Crystal record: Pd3PtAu2Zn2 (I4mm)

This crystal was built from Pd2AuZn (P4/mmm) by replacing 25% of the Pd by Pt in an ordered pattern.

How was it computed?
We optimised the atoms and lattice with plane-wave r2SCAN, keeping the symmetry. We then ran the hybrid HSE06 on the result. For comparison we relaxed it with PBEsol and the machine-learned potential PET-OMat-S.

Computing times, on virtual CPUs of a shared Intel Xeon server
Method | k-points | One run
r2SCAN | 9×9×9 | 4 min on 1 CPU
PBEsol | 9×9×9 | 2.3 min on 1 CPU
r2SCAN+SOC | 9×9×9 | 4.7 min on 2 CPUs
HSE06 | 7×7×7 | 2.9 min on 8 CPUs
HSE03+SOC | 7×7×7 | 7.3 min on 16 CPUs
PET-OMat-S | n/a | under 1 s on 1 CPU
One run is the wall time to compute the 8-atom cell from scratch, at fixed geometry with those k-points, plus any analysis of its bands, orbitals and charges, which differs between methods.

HSE06 tends to make a metal's bands too wide and its moments too large, so a GGA is often nearer to measurement. The density of states is a broadened average over interpolated bands, and can be 20% or more from the value at the Fermi level itself.

Where are the atoms?
Tetragonal, I4mm (No. 107), with a = 4.154 Å, c = 14.004 Å
Zn 4b (0, 1/2, 0.2501)
Pt 2a (0, 0, 0.1396)
Pd 2a (0, 0, 0.6387), 2a (0, 0, 0.3610), 2a (0, 0, 0.8616)
Au 4b (0, 1/2, 0.4995)

What does the calculation predict?
Property | r2SCAN | HSE06 | PBEsol | PET-OMat-S
Formation energy (eV/atom) | −0.384 | n/a | −0.351 | −0.358
Volume per atom (Å³) | 15.10 | n/a | 14.77 | 15.55
Bulk modulus (GPa) | n/a | n/a | n/a | 150
Density of states within 0.4 eV of E_F (states/eV per atom) | 0.28 | 0.22 | 0.33 | n/a

It has no band gap in r2SCAN. It has none in HSE06 or HSE03+SOC either.

What is known of its stability?
At 0 K, PET-OMat-S finds no imaginary vibration in a supercell of 32 atoms. Its r2SCAN energy of mixing from Pd2AuZn and Pt2AuZn in the P4/mmm structure is −4 meV/atom.